Relaxed structures: Ba3SrO2I4

A uniaxial stress strained Ba3SrO2I4 along [010]. Positive strain is tensile. Indices refer to the conventional cell of the ordered crystal (Cm). The atoms and the rest of the lattice relaxed, so that the only stress is the imposed one.

Ba3SrO2I4 (Cm), -1.2% uniaxial strain along [010], relaxed in PBE (VASP):
{"group": "Cm", "cell": {"a": 15.585, "b": 6.734, "c": 7.857, "beta": 117.63}, "sites": [["Ba", "2a", 0.0988, 0, 0.7605], ["Ba", "2a", 0.4075, 0.5, 0.2404], ["Ba", "2a", 0.4085, 0, 0.5933], ["I", "2a", 0.1444, 0.5, 0.0032], ["I", "2a", 0.1502, 0, 0.2989], ["I", "2a", 0.3369, 0.5, 0.6792], ["I", "2a", 0.3598, 0, 0.0145], ["O", "4b", 0.0043, 0.2543, 0.5008], ["Sr", "2a", 0.0852, 0.5, 0.4083]]}

Ba3SrO2I4 (Cm), -2.4% uniaxial strain along [010], relaxed in PBE (VASP):
{"group": "Cm", "cell": {"a": 15.576, "b": 6.652, "c": 7.937, "beta": 117.53}, "sites": [["Ba", "2a", 0.0912, 0.5, 0.4045], ["Ba", "2a", 0.0932, 0, 0.757], ["Ba", "2a", 0.3999, 0.5, 0.2416], ["I", "2a", 0.1387, 0.5, 0.9847], ["I", "2a", 0.1645, 0, 0.3224], ["I", "2a", 0.3496, 0.5, 0.7001], ["I", "2a", 0.3562, 0, 0.9986], ["O", "4b", 0.4958, 0.2459, 0.4989], ["Sr", "2a", 0.4151, 0, 0.5933]]}

Ba3SrO2I4 (Cm), -3.6% uniaxial strain along [010], relaxed in PBE (VASP):
{"group": "Cm", "cell": {"a": 15.545, "b": 6.57, "c": 8.034, "beta": 117.09}, "sites": [["Ba", "2a", 0.0903, 0.5, 0.3997], ["Ba", "2a", 0.0946, 0, 0.7518], ["Ba", "2a", 0.3973, 0.5, 0.2473], ["I", "2a", 0.1365, 0.5, 0.9824], ["I", "2a", 0.1675, 0, 0.3266], ["I", "2a", 0.3485, 0.5, 0.6965], ["I", "2a", 0.3572, 0, 0.0016], ["O", "4b", 0.496, 0.246, 0.4986], ["Sr", "2a", 0.416, 0, 0.5968]]}

Ba3SrO2I4 (Cm), -3.6% uniaxial strain along [010], other dimensions held, relaxed in PBE (VASP):
{"group": "Cm", "cell": {"a": 15.583, "b": 6.57, "c": 7.788, "beta": 117.65}, "sites": [["Ba", "2a", 0.0924, 0.5, 0.407], ["Ba", "2a", 0.094, 0, 0.7628], ["Ba", "2a", 0.3992, 0.5, 0.2367], ["I", "2a", 0.1401, 0.5, 0.9859], ["I", "2a", 0.1639, 0, 0.3205], ["I", "2a", 0.3498, 0.5, 0.6991], ["I", "2a", 0.3554, 0, 0.9965], ["O", "4b", 0.4957, 0.2461, 0.4993], ["Sr", "2a", 0.4138, 0, 0.5928]]}
